Relaxed structures: Ba2NiWO6

In Ba2NiWO6, every Ni atom was replaced by Mn, Co or Zn. Each began in the structure of Ba2NiWO6, and the atoms and the lattice relaxed within its symmetry.

Ba2NiWO6 (Fm-3m), spin-polarized, relaxed in PBEsol (VASP):
{"group": "Fm-3m", "cell": {"a": 8.009}, "sites": [["Ba", "8c", 0.25, 0.25, 0.25], ["Ni", "4b", 0, 0, 0.5], ["O", "24e", 0, 0, 0.2414], ["W", "4a", 0, 0, 0]]}

Ba2NiWO6 (Fm-3m), spin-polarized, relaxed in LDA+U (GPAW):
{"group": "Fm-3m", "cell": {"a": 7.953}, "sites": [["Ba", "8c", 0.25, 0.25, 0.25], ["Ni", "4b", 0, 0, 0.5], ["O", "24e", 0, 0, 0.2403], ["W", "4a", 0, 0, 0]]}

Ba2NiWO6 (Fm-3m), spin-polarized, relaxed in PBEsol+U (SIESTA):
{"group": "Fm-3m", "cell": {"a": 8.041}, "sites": [["Ba", "8c", 0.25, 0.25, 0.25], ["Ni", "4b", 0, 0, 0.5], ["O", "24e", 0, 0, 0.2402], ["W", "4a", 0, 0, 0]]}

Ba2MnWO6 (Fm-3m), spin-polarized, not the ground state, relaxed in PBEsol (VASP):
{"group": "Fm-3m", "cell": {"a": 8.143}, "sites": [["Ba", "8c", 0.25, 0.25, 0.25], ["Mn", "4b", 0, 0, 0.5], ["O", "24e", 0, 0, 0.2375], ["W", "4a", 0, 0, 0]]}

Ba2CoWO6 (Fm-3m), spin-polarized, relaxed in PBEsol (VASP):
{"group": "Fm-3m", "cell": {"a": 8.021}, "sites": [["Ba", "8c", 0.25, 0.25, 0.25], ["Co", "4b", 0, 0, 0.5], ["O", "24e", 0, 0, 0.2415], ["W", "4a", 0, 0, 0]]}

Ba2ZnWO6 (Fm-3m), relaxed in LDA+U (GPAW):
{"group": "Fm-3m", "cell": {"a": 8.0}, "sites": [["Ba", "8c", 0.25, 0.25, 0.25], ["O", "24e", 0, 0, 0.2387], ["W", "4a", 0, 0, 0], ["Zn", "4b", 0, 0, 0.5]]}

Ba2ZnWO6 (Fm-3m), relaxed in PBEsol+U (SIESTA):
{"group": "Fm-3m", "cell": {"a": 8.095}, "sites": [["Ba", "8c", 0.25, 0.25, 0.25], ["O", "24e", 0, 0, 0.2385], ["W", "4a", 0, 0, 0], ["Zn", "4b", 0, 0, 0.5]]}
